Tetragonal Fe6Co3PtNi2 from first principles

The starting structure is that of NiFe (P4/mmm), with 1/2 of the Ni replaced by Co and 1/6 of the Ni replaced by Pt in one ordered arrangement.

Structure relaxed by PBEsol in our DFT code. Also run on that structure: r2SCAN (VASP), mBEEF (VASP) and LDA (VASP).

Computing times, on virtual CPUs of a shared AMD EPYC server
Method | k-points | One run
PBEsol (our DFT code) | 12×12×2 | 79 s on 2 CPUs
LDA (VASP) | 12×12×2 | not given
r2SCAN (VASP) | 12×12×2 | not given
mBEEF (VASP) | 12×12×2 | not given
One run is the wall time to compute the 12-atom cell from scratch, at fixed geometry with those k-points, plus any analysis of its bands, orbitals and charges, which differs between methods.

mBEEF is a meta-GGA that was fitted to molecules, solids and adsorption together. The density of states is a broadened average over interpolated bands, and can be 20% or more from the value at the Fermi level itself. The spins were started parallel, and another order may lie lower.

{"space_group": "P4/mmm (No. 123)", "abc_angstrom": [2.646, 2.646, 19.508], "angles": [90, 90, 90], "sites": [["Fe", "2g", 0, 0, 0.2549], ["Fe", "2g", 0, 0, 0.0971], ["Fe", "2g", 0, 0, 0.4214], ["Co", "2h", 0.5, 0.5, 0.1775], ["Co", "1d", 0.5, 0.5, 0.5], ["Ni", "2h", 0.5, 0.5, 0.338], ["Pt", "1c", 0.5, 0.5, 0]]}

Formation energy (eV/atom): PBEsol gives −0.003
Bulk modulus (GPa): PBEsol gives 211
Density of states within 0.4 eV of E_F (states/eV per atom): PBEsol gives 1.00, r2SCAN gives 0.66, mBEEF gives 0.67, LDA gives 1.19
Shear modulus (GPa): PBEsol gives 75

The machine-learned potential MACE-MPA-0 has no result, as it relaxes the crystal to another structure. The force field EAM has no result, as it relaxes the crystal to another structure.

At 0 K, PBEsol finds no imaginary vibration at the zone centre.